Monoclinic Sc4O3S3 from first principles

Sc4O3S3 was modelled from Ga4O3S3 (Cm; itself made from Al2O3 by substitution) by replacing Ga by Sc.

The geometry is from PBEsol (420 eV cutoff) under symmetry constraints. Single-point runs followed with the hybrid HSEsol. Values from the machine-learned potential MACE-MPA-0 follow a separate relaxation.

Computing times, on virtual CPUs of a shared Intel Xeon (Granite Rapids) server
Method | k-points | One run
PBEsol | 8×4×8 | 3.5 min on 1 CPU
r2SCAN | 8×4×8 | 4 min on 1 CPU
HSEsol | 5×3×5 | 4.8 min on 2 CPUs
MACE-MPA-0 | n/a | under 1 s on 1 CPU
One run is the wall time to compute the 10-atom cell from scratch, at fixed geometry with those k-points, plus any analysis of its bands, orbitals and charges, which differs between methods.

An atom moved by 0.9 Å as the cell relaxed, so its bonds may not be those that it was built with. The cell's proportions changed by 51% as it relaxed. The formation energy's elemental references include the S8 molecule.

data_Sc4O3S3
_symmetry_space_group_name_H-M 'Cm'
_symmetry_Int_Tables_number 8
_cell_length_a 12.836
_cell_length_b 3.513
_cell_length_c 7.348
_cell_angle_alpha 90
_cell_angle_beta 109.8
_cell_angle_gamma 90
loop_
_atom_site_label
_atom_site_fract_x
_atom_site_fract_y
_atom_site_fract_z
O1 0.1668 0 0.0474
O2 0.5308 0 0.2848
O3 0.7985 0 0.3428
S1 0.8752 0 0.0028
S2 0.475 0 0.6539
S3 0.1912 0 0.6289
Sc1 0.0924 0 0.2552
Sc2 0.8376 0 0.6305
Sc3 0.3636 0 0.2582
Sc4 0.669 0 0.8956

Method | Band gap (eV) | Formation energy (eV/atom) | Volume per atom (Å³) | Bulk modulus (GPa)
PBEsol | 1.71 | −2.695 | 15.59 | n/a
HSEsol | 2.78 | n/a | n/a | n/a
MACE-MPA-0 | n/a | −2.679 | 16.25 | 81

In PBEsol the gap is direct; the valence edge is mainly S p; the conduction edge is mainly Sc d.

At 0 K, PBEsol finds no imaginary vibration at the zone centre.